Relaxed structures: VWCN

A uniaxial stress strained VWCN along [11-20]. Positive strain is tensile. The atoms and the rest of the lattice relaxed, so that the only stress is the imposed one.

VWCN (P3m1), relaxed in r2SCAN (our DFT code):
{"group": "P3m1", "cell": {"a": 2.839, "c": 5.488}, "sites": [["C", "1a", 0, 0, 0.5044], ["N", "1a", 0, 0, 0.9967], ["V", "1b", "1/3", "2/3", 0.7477], ["W", "1b", "1/3", "2/3", 0.2512]]}

VWCN (P3m1), relaxed in vdW-DF-cx (VASP):
{"group": "P3m1", "cell": {"a": 2.832, "c": 5.486}, "sites": [["C", "1a", 0, 0, 0.5058], ["N", "1a", 0, 0, 0.9946], ["V", "1b", "1/3", "2/3", 0.7488], ["W", "1b", "1/3", "2/3", 0.2509]]}

VWCN (P3m1), relaxed in r2SCAN+SOC (our DFT code):
{"group": "P3m1", "cell": {"a": 2.838, "c": 5.487}, "sites": [["C", "1a", 0, 0, 0.5045], ["N", "1a", 0, 0, 0.9966], ["V", "1b", "1/3", "2/3", 0.7477], ["W", "1b", "1/3", "2/3", 0.2512]]}

VWCN (P3m1), -0.8% uniaxial strain along [11-20], relaxed in r2SCAN (our DFT code):
{"group": "Cm", "cell": {"a": 4.929, "b": 2.816, "c": 5.492, "beta": 90.01}, "sites": [["C", "2a", 0.4997, 0.5, 0.4954], ["N", "2a", 0.4999, 0.5, 0.0035], ["V", "2a", 0.1668, 0.5, 0.2523], ["W", "2a", 0.167, 0.5, 0.7488]]}

VWCN (P3m1), -0.8% uniaxial strain along [11-20], relaxed in PBEsol (our DFT code):
{"group": "Cm", "cell": {"a": 4.903, "b": 2.802, "c": 5.467, "beta": 90.0}, "sites": [["C", "2a", 0.4996, 0.5, 0.4944], ["N", "2a", 0.4998, 0.5, 0.0052], ["V", "2a", 0.1669, 0.5, 0.2512], ["W", "2a", 0.1671, 0.5, 0.7492]]}

VWCN (P3m1), -0.8% uniaxial strain along [11-20], relaxed in vdW-DF-cx (VASP):
{"group": "Cm", "cell": {"a": 4.917, "b": 2.81, "c": 5.491, "beta": 90.0}, "sites": [["C", "2a", 0.4996, 0.5, 0.4941], ["N", "2a", 0.4998, 0.5, 0.0056], ["V", "2a", 0.1669, 0.5, 0.2512], ["W", "2a", 0.1671, 0.5, 0.7491]]}

VWCN (P3m1), -0.8% uniaxial strain along [11-20], relaxed in r2SCAN+SOC (our DFT code):
{"group": "Cm", "cell": {"a": 4.927, "b": 2.816, "c": 5.491, "beta": 90.01}, "sites": [["C", "2a", 0.4997, 0.5, 0.4953], ["N", "2a", 0.4999, 0.5, 0.0036], ["V", "2a", 0.1668, 0.5, 0.2523], ["W", "2a", 0.167, 0.5, 0.7488]]}

VWCN (P3m1), +0.8% uniaxial strain along [11-20], relaxed in r2SCAN (our DFT code):
{"group": "Cm", "cell": {"a": 4.905, "b": 2.862, "c": 5.483, "beta": 90.01}, "sites": [["C", "2a", 0.4996, 0.5, 0.4957], ["N", "2a", 0.4999, 0.5, 0.0032], ["V", "2a", 0.3335, 0, 0.2523], ["W", "2a", 0.3337, 0, 0.7488]]}

VWCN (P3m1), +0.8% uniaxial strain along [11-20], relaxed in PBEsol (our DFT code):
{"group": "Cm", "cell": {"a": 4.88, "b": 2.847, "c": 5.457, "beta": 90.01}, "sites": [["C", "2a", 0.4996, 0.5, 0.4947], ["N", "2a", 0.4999, 0.5, 0.0049], ["V", "2a", 0.3335, 0, 0.2512], ["W", "2a", 0.3337, 0, 0.7492]]}

VWCN (P3m1), +0.8% uniaxial strain along [11-20], relaxed in vdW-DF-cx (VASP):
{"group": "Cm", "cell": {"a": 4.894, "b": 2.855, "c": 5.481, "beta": 90.0}, "sites": [["C", "2a", 0.4996, 0.5, 0.4944], ["N", "2a", 0.4998, 0.5, 0.0053], ["V", "2a", 0.3336, 0, 0.2513], ["W", "2a", 0.3337, 0, 0.749]]}

VWCN (P3m1), +0.8% uniaxial strain along [11-20], relaxed in r2SCAN+SOC (our DFT code):
{"group": "Cm", "cell": {"a": 4.904, "b": 2.861, "c": 5.482, "beta": 90.01}, "sites": [["C", "2a", 0.4996, 0.5, 0.4956], ["N", "2a", 0.4999, 0.5, 0.0033], ["V", "2a", 0.3334, 0, 0.2524], ["W", "2a", 0.3337, 0, 0.7488]]}

VWCN (P3m1), +1.6% uniaxial strain along [11-20], relaxed in r2SCAN (our DFT code):
{"group": "Cm", "cell": {"a": 4.894, "b": 2.884, "c": 5.478, "beta": 90.02}, "sites": [["C", "2a", 0.4993, 0.5, 0.4959], ["N", "2a", 0.4998, 0.5, 0.003], ["V", "2a", 0.3336, 0, 0.2524], ["W", "2a", 0.334, 0, 0.7487]]}

VWCN (P3m1), +1.6% uniaxial strain along [11-20], relaxed in PBEsol (our DFT code):
{"group": "Cm", "cell": {"a": 4.868, "b": 2.869, "c": 5.452, "beta": 90.01}, "sites": [["C", "2a", 0.4991, 0.5, 0.4949], ["N", "2a", 0.4997, 0.5, 0.0047], ["V", "2a", 0.3337, 0, 0.2512], ["W", "2a", 0.3341, 0, 0.7492]]}

VWCN (P3m1), +1.6% uniaxial strain along [11-20], relaxed in vdW-DF-cx (VASP):
{"group": "Cm", "cell": {"a": 4.882, "b": 2.878, "c": 5.476, "beta": 90.01}, "sites": [["C", "2a", 0.4991, 0.5, 0.4946], ["N", "2a", 0.4997, 0.5, 0.0051], ["V", "2a", 0.3338, 0, 0.2513], ["W", "2a", 0.3341, 0, 0.749]]}

VWCN (P3m1), +1.6% uniaxial strain along [11-20], relaxed in r2SCAN+SOC (our DFT code):
{"group": "Cm", "cell": {"a": 4.893, "b": 2.884, "c": 5.477, "beta": 90.02}, "sites": [["C", "2a", 0.4993, 0.5, 0.4958], ["N", "2a", 0.4999, 0.5, 0.0031], ["V", "2a", 0.3336, 0, 0.2524], ["W", "2a", 0.334, 0, 0.7487]]}

VWCN (P3m1), +1.6% uniaxial strain along [11-20], other dimensions held, relaxed in r2SCAN (our DFT code):
{"group": "Cm", "cell": {"a": 4.917, "b": 2.884, "c": 5.488, "beta": 90.0}, "sites": [["C", "2a", 0.4995, 0.5, 0.5039], ["N", "2a", 0.4999, 0.5, 0.9973], ["V", "2a", 0.3335, 0, 0.7475], ["W", "2a", 0.3338, 0, 0.2513]]}

VWCN (P3m1), +1.6% uniaxial strain along [11-20], other dimensions held, relaxed in PBEsol (our DFT code):
{"group": "Cm", "cell": {"a": 4.891, "b": 2.869, "c": 5.462, "beta": 90.0}, "sites": [["C", "2a", 0.4994, 0.5, 0.5049], ["N", "2a", 0.4998, 0.5, 0.9956], ["V", "2a", 0.3336, 0, 0.7487], ["W", "2a", 0.3339, 0, 0.2509]]}

VWCN (P3m1), +1.6% uniaxial strain along [11-20], other dimensions held, relaxed in vdW-DF-cx (VASP):
{"group": "Cm", "cell": {"a": 4.906, "b": 2.878, "c": 5.486, "beta": 90.0}, "sites": [["C", "2a", 0.4993, 0.5, 0.5052], ["N", "2a", 0.4998, 0.5, 0.9952], ["V", "2a", 0.3336, 0, 0.7486], ["W", "2a", 0.3339, 0, 0.251]]}

VWCN (P3m1), +1.6% uniaxial strain along [11-20], other dimensions held, relaxed in r2SCAN+SOC (our DFT code):
{"group": "Cm", "cell": {"a": 4.916, "b": 2.884, "c": 5.487, "beta": 90.0}, "sites": [["C", "2a", 0.4995, 0.5, 0.504], ["N", "2a", 0.4999, 0.5, 0.9972], ["V", "2a", 0.3335, 0, 0.7475], ["W", "2a", 0.3338, 0, 0.2513]]}
